PdNb2Se6 (C2/m)

The starting structure is a calculated one, made by putting other elements into a structure from the Materials Project or the Crystallography Open Database and relaxing it with the learned potential PET-OMat.

How was it computed?
We optimised the atoms and lattice with plane-wave r2SCAN+rVV10 in our DFT code, keeping the symmetry. We then ran the hybrid HSE06 (our DFT code) and the hybrid HISS (our DFT code) on the result. For comparison we relaxed it with rVV10 (our DFT code).

Computing times, on virtual CPUs of a shared AMD EPYC server
Method | k-points | One run
r2SCAN+rVV10 (our DFT code) | 9×9×9 | 2.5 min on 2 CPUs
r2SCAN+rVV10 (VASP) | 9×9×9 | not given
rVV10 (our DFT code) | 9×9×9 | 94 s on 2 CPUs
r2SCAN-L (VASP) | 9×9×9 | not given
r2SCAN (our DFT code) | 9×9×9 | 76 s on 2 CPUs
HISS (our DFT code) | 9×9×9 | 95 s on 16 CPUs
HSE06 (our DFT code) | 9×9×9 | 86 s on 16 CPUs
One run is the wall time to compute the 9-atom cell from scratch, at fixed geometry with those k-points, plus any analysis of its bands, orbitals and charges, which differs between methods.

HSE06 tends to make a metal's bands too wide and its moments too large, so a GGA is often nearer to measurement. HISS tends to make a metal's bands too wide and its moments too large, so a GGA is often nearer to measurement. HISS is a doubly range-separated hybrid on PBE, with exact exchange only at middle range. The density of states is a broadened average over interpolated bands, and can be 20% or more from the value at the Fermi level itself.

Where are the atoms?
The crystal is monoclinic (C2/m). Its primitive cell in extended XYZ format, in Å:
9
Lattice="0 -3.3858 0 -6.2983 1.6929 -0.1206 -1.4525 1.6929 -9.4" pbc="T T T"
Se -2.526 -1.693 -7.185
Se -5.225 1.693 -2.335
Se -5.619 0 -8.31
Se -2.131 0 -1.21
Se -5.696 0 -5.165
Se -2.055 0 -4.356
Nb -0.86 -1.693 -2.725
Nb -6.891 1.693 -6.796
Pd 0 0 0

What does the calculation predict?
Property | r2SCAN+rVV10 | HSE06 | rVV10 | HISS
Formation energy (eV/atom) | −0.814 | n/a | −0.652 | n/a
Volume per atom (Å³) | 22.21 | n/a | 22.96 | n/a
Density of states within 0.4 eV of E_F (states/eV per atom) | 0.18 | 0.13 | 0.25 | 0.13

It has no band gap in r2SCAN+rVV10, and the states at the Fermi level are mainly Nb d and Se p. It has none in HISS or HSE06 either.